Relaxed structures: Sn3GeO8

One point defect at a time was put into Sn3GeO8: O vacancy (site 4 of 4); Sn vacancy (site 2 of 3); F interstitial. The perfect cell has 24 atoms. Its lattice was held, and the atoms relaxed.

A neutral O vacancy (site 4 of 4) in Sn3GeO8 (Pmmm), 24-atom cell, relaxed in PBEsol (VASP):
{"group": "Cmm2", "cell": {"a": 6.285, "b": 13.345, "c": 6.608}, "sites": [["Ge", "4e", 0, 0.2493, 0.9975], ["O", "2a", 0, 0, 0.1867], ["O", "2a", 0, 0, 0.8016], ["O", "2b", 0, 0.5, 0.2063], ["O", "4e", 0, 0.2474, 0.2914], ["O", "4e", 0, 0.2507, 0.705], ["O", "8f", 0.2469, 0.3406, 0.9966], ["O", "8f", 0.2496, 0.402, 0.5064], ["Sn", "2a", 0, 0, 0.493], ["Sn", "2b", 0, 0.5, 0.5236], ["Sn", "4c", 0.25, 0.25, 0.4984], ["Sn", "4d", 0.2417, 0.5, 0.9934]]}

A neutral Sn vacancy (site 2 of 3) in Sn3GeO8 (Pmmm), 24-atom cell, spin-polarized, relaxed in PBEsol (VASP):
{"group": "Cmmm", "cell": {"a": 6.285, "b": 13.345, "c": 6.608}, "sites": [["Ge", "4i", 0, 0.2507, 0], ["O", "4k", 0, 0, 0.1926], ["O", "4l", 0, 0.5, 0.1974], ["O", "8n", 0, 0.2497, 0.2891], ["O", "8p", 0.2496, 0.3404, 0], ["O", "8q", 0.2443, 0.0997, 0.5], ["Sn", "2d", 0, 0, 0.5], ["Sn", "4f", 0.25, 0.25, 0.5], ["Sn", "4g", 0.2487, 0.5, 0]]}

A neutral F interstitial in Sn3GeO8 (Pmmm), 24-atom cell, spin-polarized, relaxed in PBEsol (VASP):
25
Lattice="0 -6.2849 0 6.6077 0 0.0535 -0.054 3.1424 6.6724" pbc="T T T"
Sn 0.038 -3.175 0.028
O 1.283 -4.764 0.134
Sn 3.322 -4.764 0.116
Sn 3.308 -1.617 0.096
O 5.334 -1.628 0.084
Sn 6.593 -0.035 0.114
O 3.324 -3.189 1.425
O 3.349 -0.05 1.422
F 5.821 -3.993 2.039
O 0.62 -2.573 1.971
O 6.574 -0.045 2.27
O 4.677 -1.652 3.402
Ge -0.023 -1.577 3.398
O 1.879 1.509 3.365
Sn 3.272 -3.215 3.467
Sn 3.288 -0.066 3.469
Ge 6.573 1.408 3.544
O 1.972 -1.593 3.57
O 4.576 1.455 3.751
O -0.032 -3.219 4.468
O 0.002 -0.088 4.624
O 3.251 -3.177 5.489
O 3.193 -0.063 5.508
O 5.284 -1.625 6.468
O 1.247 1.595 6.479
